Relaxed structures: Ti3TaRu2

One point defect at a time was put into Ti3TaRu2: Ti vacancy (8-fold site); Ru-on-Ti antisite (8-fold site); Ta-on-Ru antisite. The perfect cell has 24 atoms. Its lattice was held, and the atoms relaxed.

A neutral Ti vacancy (8-fold site) in Ti3TaRu2 (P4/mmm), 24-atom cell, relaxed in r2SCAN:
{"group": "I4/mmm", "cell": {"a": 6.146, "c": 19.583}, "sites": [["Ru", "16m", 0.2485, 0.2485, 0.4218], ["Ta", "8f", 0.25, 0.25, 0.25], ["Ti", "2b", 0, 0, 0.5], ["Ti", "4c", 0, 0.5, 0], ["Ti", "4e", 0, 0, 0.1482], ["Ti", "4e", 0, 0, 0.348], ["Ti", "8g", 0, 0.5, 0.1528]]}

A neutral Ti vacancy (8-fold site) in Ti3TaRu2 (P4/mmm), 24-atom cell, relaxed in PBEsol:
{"group": "I4/mmm", "cell": {"a": 6.113, "c": 19.324}, "sites": [["Ru", "16m", 0.2491, 0.2491, 0.4216], ["Ta", "8f", 0.25, 0.25, 0.25], ["Ti", "2b", 0, 0, 0.5], ["Ti", "4c", 0, 0.5, 0], ["Ti", "4e", 0, 0, 0.1493], ["Ti", "4e", 0, 0, 0.3468], ["Ti", "8g", 0, 0.5, 0.1541]]}

A neutral Ti vacancy (8-fold site) in Ti3TaRu2 (P4/mmm), 24-atom cell, relaxed in r2SCAN+SOC:
{"group": "I4/mmm", "cell": {"a": 6.145, "c": 19.579}, "sites": [["Ru", "16m", 0.2485, 0.2485, 0.4218], ["Ta", "8f", 0.25, 0.25, 0.25], ["Ti", "2b", 0, 0, 0.5], ["Ti", "4c", 0, 0.5, 0], ["Ti", "4e", 0, 0, 0.1483], ["Ti", "4e", 0, 0, 0.3479], ["Ti", "8g", 0, 0.5, 0.1529]]}

A neutral Ru-on-Ti antisite (8-fold site) in Ti3TaRu2 (P4/mmm), 24-atom cell, relaxed in r2SCAN:
{"group": "I4/mmm", "cell": {"a": 6.146, "c": 19.583}, "sites": [["Ru", "2a", 0, 0, 0], ["Ru", "16m", 0.2466, 0.2466, 0.4211], ["Ta", "8f", 0.25, 0.25, 0.25], ["Ti", "2b", 0, 0, 0.5], ["Ti", "4c", 0, 0.5, 0], ["Ti", "4e", 0, 0, 0.154], ["Ti", "4e", 0, 0, 0.3418], ["Ti", "8g", 0, 0.5, 0.1548]]}

A neutral Ru-on-Ti antisite (8-fold site) in Ti3TaRu2 (P4/mmm), 24-atom cell, relaxed in PBEsol:
{"group": "I4/mmm", "cell": {"a": 6.113, "c": 19.324}, "sites": [["Ru", "2a", 0, 0, 0], ["Ru", "16m", 0.2462, 0.2462, 0.4207], ["Ta", "8f", 0.25, 0.25, 0.25], ["Ti", "2b", 0, 0, 0.5], ["Ti", "4c", 0, 0.5, 0], ["Ti", "4e", 0, 0, 0.1546], ["Ti", "4e", 0, 0, 0.3404], ["Ti", "8g", 0, 0.5, 0.1558]]}

A neutral Ru-on-Ti antisite (8-fold site) in Ti3TaRu2 (P4/mmm), 24-atom cell, relaxed in r2SCAN+SOC:
{"group": "I4/mmm", "cell": {"a": 6.145, "c": 19.579}, "sites": [["Ru", "2a", 0, 0, 0], ["Ru", "16m", 0.2466, 0.2466, 0.4211], ["Ta", "8f", 0.25, 0.25, 0.25], ["Ti", "2b", 0, 0, 0.5], ["Ti", "4c", 0, 0.5, 0], ["Ti", "4e", 0, 0, 0.154], ["Ti", "4e", 0, 0, 0.3417], ["Ti", "8g", 0, 0.5, 0.1549]]}

A neutral Ta-on-Ru antisite in Ti3TaRu2 (P4/mmm), 24-atom cell, relaxed in r2SCAN:
{"group": "I4mm", "cell": {"a": 6.146, "c": 19.583}, "sites": [["Ru", "2a", 0, 0, 0.171], ["Ru", "2a", 0, 0, 0.6703], ["Ru", "2a", 0, 0, 0.8267], ["Ru", "4b", 0, 0.5, 0.1706], ["Ru", "4b", 0, 0.5, 0.3282], ["Ta", "2a", 0, 0, 0.0008], ["Ta", "2a", 0, 0, 0.3352], ["Ta", "2a", 0, 0, 0.4973], ["Ta", "4b", 0, 0.5, 0.0009], ["Ti", "8c", 0.243, 0.243, 0.9061], ["Ti", "8c", 0.2491, 0.2491, 0.7493], ["Ti", "8c", 0.2498, 0.2498, 0.5944]]}

A neutral Ta-on-Ru antisite in Ti3TaRu2 (P4/mmm), 24-atom cell, relaxed in PBEsol:
{"group": "I4mm", "cell": {"a": 6.113, "c": 19.324}, "sites": [["Ru", "2a", 0, 0, 0.1702], ["Ru", "2a", 0, 0, 0.67], ["Ru", "2a", 0, 0, 0.8276], ["Ru", "4b", 0, 0.5, 0.1702], ["Ru", "4b", 0, 0.5, 0.329], ["Ta", "2a", 0, 0, 0.0007], ["Ta", "2a", 0, 0, 0.3339], ["Ta", "2a", 0, 0, 0.4979], ["Ta", "4b", 0, 0.5, 0.0005], ["Ti", "8c", 0.2444, 0.2444, 0.9073], ["Ti", "8c", 0.2489, 0.2489, 0.7494], ["Ti", "8c", 0.2499, 0.2499, 0.5934]]}

A neutral Ta-on-Ru antisite in Ti3TaRu2 (P4/mmm), 24-atom cell, relaxed in r2SCAN+SOC:
{"group": "I4mm", "cell": {"a": 6.145, "c": 19.579}, "sites": [["Ru", "2a", 0, 0, 0.1711], ["Ru", "2a", 0, 0, 0.6703], ["Ru", "2a", 0, 0, 0.8266], ["Ru", "4b", 0, 0.5, 0.1706], ["Ru", "4b", 0, 0.5, 0.3282], ["Ta", "2a", 0, 0, 0.0009], ["Ta", "2a", 0, 0, 0.3357], ["Ta", "2a", 0, 0, 0.497], ["Ta", "4b", 0, 0.5, 0.0009], ["Ti", "8c", 0.2427, 0.2427, 0.9061], ["Ti", "8c", 0.2491, 0.2491, 0.7493], ["Ti", "8c", 0.2496, 0.2496, 0.5943]]}
